Trigonal Y2GaN3 from first principles

This crystal was built from Sc2AlN3 (P-3m1; itself made from ScN by substitution) by replacing Sc by Y, then replacing Al by Ga.

Method
We optimised the atoms and lattice with plane-wave PBE in Quantum ESPRESSO, keeping the symmetry. We then ran the hybrid HSE06@PBE (GPAW) and SCAN (VASP) on the result. For comparison we relaxed it with the machine-learned potential PET-OMAD-S.

Computing times, on virtual CPUs of a shared server
Method | k-points | One run
PBE (Quantum ESPRESSO) | 9×9×3 | 1.8 min on 1 CPU
SCAN (VASP) | 9×9×3 | not given
HSE06@PBE (GPAW) | 5×5×2 | not given
PET-OMAD-S | n/a | under 1 s on 1 CPU
One run is the wall time to compute the 6-atom cell from scratch, at fixed geometry with those k-points, plus any analysis of its bands, orbitals and charges, which differs between methods.

A machine-learned potential finds that this structure, once disturbed, distorts and gains at least 64 meV per atom. The HSE06@PBE k-mesh misses a band edge, which was reached by a step of 0.30 eV along the PBE bands.

Properties
Band gap (eV): PBE gives 0.99, HSE06@PBE gives 2.09, SCAN gives 1.41
Formation energy (eV/atom): PBE gives −1.067, PET-OMAD-S gives −1.240
Volume per atom (Å³): PBE gives 13.05, PET-OMAD-S gives 12.61
Bulk modulus (GPa): PET-OMAD-S gives 172

In PBE the gap is indirect; the valence edge is mainly N p; the conduction edge is mainly Y d.

Stability
At 0 K, PET-OMAD-S finds no imaginary vibration in a supercell of 24 atoms.

Structure
data_Y2GaN3
_symmetry_space_group_name_H-M 'P-3m1'
_symmetry_Int_Tables_number 164
_cell_length_a 3.372
_cell_length_b 3.372
_cell_length_c 7.95
_cell_angle_alpha 90
_cell_angle_beta 90
_cell_angle_gamma 120
loop_
_atom_site_label
_atom_site_fract_x
_atom_site_fract_y
_atom_site_fract_z
N1 0.3333 0.6667 0.1472
N2 0 0 0.5
Ga1 0 0 0
Y1 0.6667 0.3333 0.3189

Y has 6 N at 2.38 to 2.42 Å; Ga has 6 N at 2.27 Å.